Magnetic moments of Sr2MnGa3O8 (P21)

The starting structure is that of Sr2FeAl3O8 (P21), with Fe replaced by Mn, and Al replaced by Ga.

Method
VASP relaxed the atoms and the lattice in PBE+U, with PBE PAW potentials (O, Mn_pv, Ga_d, Sr_sv), a 520 eV cutoff, Gaussian smearing of 0.05 eV, U = 3.9 eV on Mn d and 4×3×3 k-points along the computed cell's own vectors. r2SCAN was run once at that geometry, with no U, from the same starting spins. The spins are collinear and spin–orbit coupling is left out, so no moment has an orbital part. An atom's moment is the part within a sphere round it, so the atoms' moments needn't add up to the cell's. In a test, such moments on V to Ni lay typically 0.2 to 0.4 μB from measured ordered moments. In a test, a search of spin orders like the one below ended with antiparallel spins for three in four known antiferromagnets, and with parallel ones for seven in eight ferromagnets.

Computing times, on virtual CPUs of a shared server
Method | k-points | Work | Runs | Total CPU time
PBE+U (VASP) | 4×3×3 | 1 cell of 28 atoms, relaxed | 3 | 2.6 h
r2SCAN (VASP) | 4×3×3 | 1 cell of 28 atoms, fixed geometry | 1 | 94 min
A total includes any relaxation, mostly from another method's geometry, and further runs for band edges, spin states, other properties or references, whose cells and meshes can differ.

The PBE+U formation energy is against the pure elements, each relaxed by the same method but with no U on Mn. It includes the fitted corrections of Wang et al. (2021) that the Materials Project uses: −0.687 eV for each O and −1.668 eV for each Mn. In a test on known compounds, such values lay typically 0.05 eV per atom from measured enthalpies, and over 0.18 in one case of ten. It doesn't show whether the crystal is stable against other compounds.

Structure
The crystal is monoclinic (P21). Its 28-atom cell in fractional coordinates:
a, b, c = 5.508, 9.035, 8.426 Å; α, β, γ = 90°, 92.97°, 90°
O 0.625 0.3062 0.7583
O 0.375 0.8062 0.2417
O 0.8636 0.6418 0.2441
O 0.1364 0.1418 0.7559
O 0.3351 0.4787 0.3584
O 0.6649 0.9787 0.6416
O 0.6258 0.9259 0.9902
O 0.3742 0.4259 0.0098
O 0.9627 0.2776 0.1313
O 0.0373 0.7776 0.8687
O 0.443 0.1607 0.2494
O 0.557 0.6607 0.7506
O 0.8794 0.2388 0.4691
O 0.1206 0.7388 0.5309
O 0.9284 0.9755 0.2619
O 0.0716 0.4755 0.7381
Mn 0.7018 0.8282 0.1879
Mn 0.2982 0.3282 0.8121
Ga 0.7212 0.8395 0.8006
Ga 0.2788 0.3395 0.1994
Ga 0.2167 0.6646 0.7301
Ga 0.7833 0.1646 0.2699
Ga 0.815 0.1628 0.6706
Ga 0.185 0.6628 0.3294
Sr 0.2564 0.0035 0.4857
Sr 0.7436 0.5035 0.5143
Sr 0.1984 0.9952 0.0272
Sr 0.8016 0.4952 0.9728

Spin moments in μB, in the same order of atoms:
PBE+U: 0.00 0.00 0.00 0.00 0.00 0.00 0.00 0.00 0.00 0.00 0.00 0.00 0.00 0.00 0.00 0.00 3.79 3.79 0.00 0.00 0.00 0.00 0.02 0.02 0.00 0.00 0.00 0.00
r2SCAN: 0.03 0.03 0.04 0.04 0.00 0.00 0.03 0.03 0.00 0.00 0.00 0.00 0.00 0.00 0.03 0.03 3.62 3.62 0.00 0.00 0.00 0.00 0.02 0.02 0.00 0.00 0.00 0.00

Results
Net spin moment of the 28-atom cell: PBE+U gives 8.00 μB, r2SCAN gives 8.01 μB
Formation energy: PBE+U gives −2.516 eV/atom
Volume: PBE+U gives 14.96 Å³ per atom

In PBE+U the state given has parallel spins, and a gap at the computed k-points. Its spins started with sizes of 5 μB on Mn. The crystal was first relaxed from a start with parallel spins, and one other pattern of signs was then tried at that geometry. The first state is the one given. The other had antiparallel spins that cancel, and lay within 1 meV per atom of Mn of it, above or below. So small a difference leaves the true order open. The relaxation kept the symmetry of the atoms and their starting spins. Any distortions of under 0.02 Å were then averaged out.